Relaxed structures: ScCuO2

The amount of Re in ScCuO2 was varied, by putting it in place of one Sc atom in cells of 32 and 16 atoms. In each cell the atoms and the lattice relaxed.

Re substituting for Sc in ScCuO2 (P63/mmc), 12.5% Re, spin-polarized, relaxed in r2SCAN (VASP):
{"group": "P-3m1", "cell": {"a": 6.408, "c": 11.463}, "sites": [["Cu", "2d", "1/3", "2/3", 0.7506], ["Cu", "6i", 0.1623, 0.3247, 0.251], ["O", "2d", "1/3", "2/3", 0.5903], ["O", "2d", "1/3", "2/3", 0.9113], ["O", "6i", 0.1656, 0.3311, 0.0913], ["O", "6i", 0.1666, 0.3332, 0.4104], ["Re", "1a", 0, 0, 0], ["Sc", "1b", 0, 0, 0.5], ["Sc", "3e", 0, 0.5, 0], ["Sc", "3f", 0, 0.5, 0.5]]}

Re substituting for Sc in ScCuO2 (P63/mmc), 12.5% Re, spin-polarized, relaxed in PBEsol (GPAW):
{"group": "P-3m1", "cell": {"a": 6.338, "c": 11.46}, "sites": [["Cu", "2d", "1/3", "2/3", 0.7506], ["Cu", "6i", 0.1615, 0.3231, 0.2512], ["O", "2d", "1/3", "2/3", 0.5901], ["O", "2d", "1/3", "2/3", 0.9118], ["O", "6i", 0.1639, 0.3278, 0.0911], ["O", "6i", 0.1666, 0.3333, 0.4108], ["Re", "1a", 0, 0, 0], ["Sc", "1b", 0, 0, 0.5], ["Sc", "3e", 0, 0.5, 0], ["Sc", "3f", 0, 0.5, 0.5]]}

Re substituting for Sc in ScCuO2 (P63/mmc), 12.5% Re, spin-polarized, relaxed in HSE06 (VASP):
{"group": "P-3m1", "cell": {"a": 6.442, "c": 11.416}, "sites": [["Cu", "2d", "1/3", "2/3", 0.75], ["Cu", "6i", 0.1641, 0.3282, 0.25], ["O", "2d", "1/3", "2/3", 0.589], ["O", "2d", "1/3", "2/3", 0.9112], ["O", "6i", 0.1661, 0.3321, 0.0887], ["O", "6i", 0.1665, 0.333, 0.4109], ["Re", "1a", 0, 0, 0], ["Sc", "1b", 0, 0, 0.5], ["Sc", "3e", 0, 0.5, 0], ["Sc", "3f", 0, 0.5, 0.5]]}

Re substituting for Sc in ScCuO2 (P63/mmc), 12.5% Re, spin-polarized, relaxed in LDA+U (SIESTA):
{"group": "P-3m1", "cell": {"a": 6.266, "c": 11.403}, "sites": [["Cu", "2d", "1/3", "2/3", 0.7507], ["Cu", "6i", 0.1598, 0.3196, 0.2514], ["O", "2d", "1/3", "2/3", 0.5903], ["O", "2d", "1/3", "2/3", 0.9116], ["O", "6i", 0.164, 0.3279, 0.0918], ["O", "6i", 0.1665, 0.3331, 0.4106], ["Re", "1a", 0, 0, 0], ["Sc", "1b", 0, 0, 0.5], ["Sc", "3e", 0, 0.5, 0], ["Sc", "3f", 0, 0.5, 0.5]]}

Re substituting for Sc in ScCuO2 (P63/mmc), 25% Re, spin-polarized, relaxed in r2SCAN (VASP):
16
Lattice="3.2091 0 0 -1.6046 2.7792 0 0 0 22.8344" pbc="T T T"
Re 0 0 0
O 0 1.853 1.006
Cu 0 1.853 2.85
O 0 1.853 4.68
Sc 0 0 5.706
O 1.605 0.926 6.733
Cu 1.605 0.926 8.562
O 1.605 0.926 10.391
Sc 0 0 11.417
O 0 1.853 12.444
Cu 0 1.853 14.273
O 0 1.853 16.101
Sc 0 0 17.128
O 1.605 0.926 18.154
Cu 1.605 0.926 19.985
O 1.605 0.926 21.828

Re substituting for Sc in ScCuO2 (P63/mmc), 25% Re, spin-polarized, relaxed in PBEsol (GPAW):
16
Lattice="3.1788 0 0 -1.5894 2.7529 0 0 0 22.7911" pbc="T T T"
Re 0 0 0
O 0 1.835 0.993
Cu 0 1.835 2.842
O 0 1.835 4.675
Sc 0 0 5.695
O 1.589 0.918 6.716
Cu 1.589 0.918 8.545
O 1.589 0.918 10.375
Sc 0 0 11.396
O 0 1.835 12.416
Cu 0 1.835 14.246
O 0 1.835 16.075
Sc 0 0 17.096
O 1.589 0.918 18.116
Cu 1.589 0.918 19.949
O 1.589 0.918 21.798

Re substituting for Sc in ScCuO2 (P63/mmc), 25% Re, spin-polarized, relaxed in HSE06 (VASP):
16
Lattice="3.2073 0 0 -1.6037 2.7776 0 0 0 22.8722" pbc="T T T"
Re 0 0 0
O 0 1.852 1.001
Cu 0 1.852 2.853
O 0 1.852 4.691
Sc 0 0 5.714
O 1.604 0.926 6.736
Cu 1.604 0.926 8.575
O 1.604 0.926 10.413
Sc 0 0 11.436
O 0 1.852 12.459
Cu 0 1.852 14.297
O 0 1.852 16.136
Sc 0 0 17.158
O 1.604 0.926 18.181
Cu 1.604 0.926 20.02
O 1.604 0.926 21.872

Re substituting for Sc in ScCuO2 (P63/mmc), 25% Re, spin-polarized, relaxed in LDA+U (SIESTA) (doubtful):
16
Lattice="3.053 0 0 -1.5265 2.644 0 0 0 23.3337" pbc="T T T"
Re 0 0 0
O 0 1.763 1.185
Cu 0 1.763 3.026
O 0 1.763 4.852
Sc 0 0 5.911
O 1.526 0.881 6.969
Cu 1.526 0.881 8.789
O 1.526 0.881 10.609
Sc 0 0 11.667
O 0 1.763 12.725
Cu 0 1.763 14.545
O 0 1.763 16.365
Sc 0 0 17.423
O 1.526 0.881 18.482
Cu 1.526 0.881 20.308
O 1.526 0.881 22.149
